Crystal record: V5MnFe4 (P4/mmm)

This crystal was modelled from V5CrFe4 (P4/mmm) by replacing Cr by Mn.

The geometry is from PBEsol (VASP, 500 eV cutoff) under symmetry constraints. Values from the machine-learned potential PET-OMat-S follow a separate relaxation.

Computing times, on virtual CPUs of a shared AMD EPYC server
Method | k-points | One run
PBEsol (VASP) | 12×12×3 | not given
r2SCAN (our DFT code) | 12×12×3 | 1.8 min on 1 CPU
PET-OMat-S | n/a | under 1 s on 1 CPU
One run is the wall time to compute the 10-atom cell from scratch, at fixed geometry with those k-points, plus any analysis of its bands, orbitals and charges, which differs between methods.

In a related crystal, the spin moment per atom still moved on a denser k-mesh. The formation energy's elemental references include antiferromagnetic fcc Mn. The spins were started parallel, and another order may lie lower.

data_V5MnFe4
_symmetry_space_group_name_H-M 'P4/mmm'
_symmetry_Int_Tables_number 123
_cell_length_a 2.837
_cell_length_b 2.837
_cell_length_c 14.183
_cell_angle_alpha 90
_cell_angle_beta 90
_cell_angle_gamma 90
loop_
_atom_site_label
_atom_site_fract_x
_atom_site_fract_y
_atom_site_fract_z
V1 0 0 0
V2 0 0 0.2
V3 0 0 0.4011
Mn1 0.5 0.5 0.5
Fe1 0.5 0.5 0.1006
Fe2 0.5 0.5 0.3007

At 0 K, PBEsol in our DFT code finds no imaginary vibration at the zone centre.

Property | PBEsol | PET-OMat-S
Formation energy (eV/atom) | −0.201 | −0.165
Spin moment per atom (μB) | 0.29 | n/a
Volume per atom (Å³) | 11.42 | 11.88

It has no band gap in PBEsol, and the states at the Fermi level are mainly V d and Fe d. The hybrid HSEsol in our DFT code has no result, as its electronic state failed the program's own checks. The hybrid HSE06 in our DFT code has no result, as its electronic state failed the program's own checks.